Relaxed structures: MgCu2SiSe4

Shear strain was applied to MgCu2SiSe4 between [010] and [100]. The strain is the decrease of the right angle between them, in hundredths of a radian. Only the atoms relaxed in the strained cells.

MgCu2SiSe4 (Pmn21), relaxed in optB88-vdW (SIESTA):
{"group": "Pmn2_1", "cell": {"a": 8.071, "b": 6.913, "c": 6.629}, "sites": [["Cu", "4b", 0.2466, 0.82, 0.9985], ["Mg", "2a", 0, 0.6543, 0.5139], ["Se", "2a", 0, 0.3068, 0.655], ["Se", "2a", 0, 0.6461, 0.1188], ["Se", "4b", 0.2335, 0.1575, 0.1301], ["Si", "2a", 0, 0.3241, 0.0089]]}

MgCu2SiSe4 (Pmn21), +2.25% shear strain between [010] and [100], relaxed in r2SCAN (our DFT code):
{"group": "P2_1", "cell": {"a": 6.782, "b": 6.514, "c": 7.956, "beta": 91.29}, "sites": [["Cu", "2a", 0.1747, 0.4994, 0.0024], ["Cu", "2a", 0.1793, 0.5003, 0.4975], ["Mg", "2a", 0.346, 0.9889, 0.251], ["Se", "2a", 0.1576, 0.8684, 0.5159], ["Se", "2a", 0.1606, 0.8671, 0.9789], ["Se", "2a", 0.3035, 0.3439, 0.7528], ["Se", "2a", 0.3532, 0.3869, 0.2517], ["Si", "2a", 0.3236, 0.9913, 0.7495]]}

MgCu2SiSe4 (Pmn21), +2.25% shear strain between [010] and [100], relaxed in PBEsol (our DFT code):
{"group": "P2_1", "cell": {"a": 6.723, "b": 6.473, "c": 7.935, "beta": 91.29}, "sites": [["Cu", "2a", 0.1753, 0.4995, 0.0031], ["Cu", "2a", 0.1807, 0.5003, 0.498], ["Mg", "2a", 0.3468, 0.9883, 0.2521], ["Se", "2a", 0.1544, 0.8664, 0.5161], ["Se", "2a", 0.1581, 0.8654, 0.98], ["Se", "2a", 0.2986, 0.3464, 0.7535], ["Se", "2a", 0.3493, 0.3889, 0.2522], ["Si", "2a", 0.3232, 0.9909, 0.7499]]}

MgCu2SiSe4 (Pmn21), +2.25% shear strain between [010] and [100], relaxed in vdW-DF3-opt1 (Quantum ESPRESSO):
{"group": "P2_1", "cell": {"a": 6.747, "b": 6.499, "c": 7.942, "beta": 91.29}, "sites": [["Cu", "2a", 0.1763, 0.5004, 0.0031], ["Cu", "2a", 0.1815, 0.5015, 0.4975], ["Mg", "2a", 0.3461, 0.9878, 0.2513], ["Se", "2a", 0.1545, 0.8674, 0.5145], ["Se", "2a", 0.1579, 0.866, 0.9805], ["Se", "2a", 0.3012, 0.3463, 0.7532], ["Se", "2a", 0.3498, 0.3859, 0.2521], ["Si", "2a", 0.3235, 0.9908, 0.7495]]}

MgCu2SiSe4 (Pmn21), +2.25% shear strain between [010] and [100], relaxed in optB88-vdW (SIESTA):
{"group": "P2_1", "cell": {"a": 6.914, "b": 6.629, "c": 8.071, "beta": 91.29}, "sites": [["Cu", "2a", 0.1779, 0.5011, 0.0036], ["Cu", "2a", 0.1825, 0.5021, 0.4972], ["Mg", "2a", 0.3455, 0.9862, 0.2505], ["Se", "2a", 0.1559, 0.8708, 0.5133], ["Se", "2a", 0.1587, 0.8691, 0.9804], ["Se", "2a", 0.3072, 0.3449, 0.7532], ["Se", "2a", 0.354, 0.3812, 0.2522], ["Si", "2a", 0.3241, 0.991, 0.749]]}

MgCu2SiSe4 (Pmn21), +4.5% shear strain between [010] and [100], relaxed in r2SCAN (our DFT code):
{"group": "P2_1", "cell": {"a": 6.783, "b": 6.514, "c": 7.958, "beta": 92.58}, "sites": [["Cu", "2a", 0.1724, 0.4991, 0.002], ["Cu", "2a", 0.1818, 0.5007, 0.4975], ["Mg", "2a", 0.346, 0.9888, 0.2522], ["Se", "2a", 0.1559, 0.869, 0.5134], ["Se", "2a", 0.1619, 0.8665, 0.9765], ["Se", "2a", 0.3039, 0.3438, 0.7555], ["Se", "2a", 0.3533, 0.3869, 0.2533], ["Si", "2a", 0.3236, 0.9913, 0.7491]]}

MgCu2SiSe4 (Pmn21), +4.5% shear strain between [010] and [100], relaxed in PBEsol (our DFT code):
{"group": "P2_1", "cell": {"a": 6.724, "b": 6.473, "c": 7.937, "beta": 92.58}, "sites": [["Cu", "2a", 0.1725, 0.4992, 0.0035], ["Cu", "2a", 0.1839, 0.5008, 0.4988], ["Mg", "2a", 0.3469, 0.9882, 0.2544], ["Se", "2a", 0.1522, 0.8669, 0.5142], ["Se", "2a", 0.1599, 0.8649, 0.9782], ["Se", "2a", 0.299, 0.3463, 0.7571], ["Se", "2a", 0.3495, 0.389, 0.2543], ["Si", "2a", 0.3231, 0.9909, 0.7499]]}

MgCu2SiSe4 (Pmn21), +4.5% shear strain between [010] and [100], relaxed in vdW-DF3-opt1 (Quantum ESPRESSO):
{"group": "P2_1", "cell": {"a": 6.748, "b": 6.499, "c": 7.944, "beta": 92.58}, "sites": [["Cu", "2a", 0.1732, 0.4999, 0.0034], ["Cu", "2a", 0.1842, 0.5019, 0.4984], ["Mg", "2a", 0.3462, 0.988, 0.2534], ["Se", "2a", 0.1526, 0.8679, 0.5124], ["Se", "2a", 0.1599, 0.8654, 0.9785], ["Se", "2a", 0.3017, 0.3462, 0.7568], ["Se", "2a", 0.3498, 0.3861, 0.2542], ["Si", "2a", 0.3236, 0.9908, 0.7494]]}

MgCu2SiSe4 (Pmn21), +4.5% shear strain between [010] and [100], relaxed in optB88-vdW (SIESTA):
{"group": "P2_1", "cell": {"a": 6.915, "b": 6.629, "c": 8.073, "beta": 92.58}, "sites": [["Cu", "2a", 0.1756, 0.5004, 0.0047], ["Cu", "2a", 0.1853, 0.5033, 0.4987], ["Mg", "2a", 0.3452, 0.9858, 0.2509], ["Se", "2a", 0.1539, 0.8719, 0.5101], ["Se", "2a", 0.1599, 0.868, 0.977], ["Se", "2a", 0.3077, 0.3448, 0.757], ["Se", "2a", 0.3542, 0.3811, 0.255], ["Si", "2a", 0.324, 0.991, 0.748]]}

MgCu2SiSe4 (Pmn21), +6.75% shear strain between [010] and [100], relaxed in r2SCAN (our DFT code):
{"group": "P2_1", "cell": {"a": 6.785, "b": 6.514, "c": 7.96, "beta": 93.87}, "sites": [["Cu", "2a", 0.1704, 0.4989, 0.0016], ["Cu", "2a", 0.1843, 0.5013, 0.4979], ["Mg", "2a", 0.3457, 0.9888, 0.2532], ["Se", "2a", 0.1542, 0.8696, 0.5108], ["Se", "2a", 0.1629, 0.8659, 0.9738], ["Se", "2a", 0.3047, 0.3436, 0.7583], ["Se", "2a", 0.3534, 0.387, 0.255], ["Si", "2a", 0.3236, 0.9912, 0.7486]]}

MgCu2SiSe4 (Pmn21), +6.75% shear strain between [010] and [100], relaxed in PBEsol (our DFT code):
{"group": "P2_1", "cell": {"a": 6.726, "b": 6.473, "c": 7.939, "beta": 93.87}, "sites": [["Cu", "2a", 0.1699, 0.499, 0.0037], ["Cu", "2a", 0.187, 0.5013, 0.4998], ["Mg", "2a", 0.3471, 0.9882, 0.2567], ["Se", "2a", 0.15, 0.8673, 0.5123], ["Se", "2a", 0.1616, 0.8644, 0.9765], ["Se", "2a", 0.2997, 0.346, 0.7606], ["Se", "2a", 0.3497, 0.3891, 0.2565], ["Si", "2a", 0.323, 0.9908, 0.7499]]}

MgCu2SiSe4 (Pmn21), +6.75% shear strain between [010] and [100], relaxed in vdW-DF3-opt1 (Quantum ESPRESSO):
{"group": "P2_1", "cell": {"a": 6.75, "b": 6.499, "c": 7.946, "beta": 93.87}, "sites": [["Cu", "2a", 0.1705, 0.4996, 0.0032], ["Cu", "2a", 0.1869, 0.5023, 0.4993], ["Mg", "2a", 0.3462, 0.9881, 0.2551], ["Se", "2a", 0.1507, 0.8684, 0.5101], ["Se", "2a", 0.1615, 0.8648, 0.9763], ["Se", "2a", 0.3024, 0.346, 0.7601], ["Se", "2a", 0.3497, 0.3863, 0.2563], ["Si", "2a", 0.3237, 0.9907, 0.7491]]}

MgCu2SiSe4 (Pmn21), +6.75% shear strain between [010] and [100], relaxed in optB88-vdW (SIESTA):
{"group": "P2_1", "cell": {"a": 6.917, "b": 6.629, "c": 8.075, "beta": 93.87}, "sites": [["Cu", "2a", 0.1733, 0.4999, 0.0048], ["Cu", "2a", 0.1878, 0.504, 0.4995], ["Mg", "2a", 0.3452, 0.9859, 0.2519], ["Se", "2a", 0.1521, 0.8726, 0.5072], ["Se", "2a", 0.1612, 0.8671, 0.9743], ["Se", "2a", 0.3084, 0.3445, 0.7603], ["Se", "2a", 0.3543, 0.3812, 0.2573], ["Si", "2a", 0.324, 0.9909, 0.7473]]}
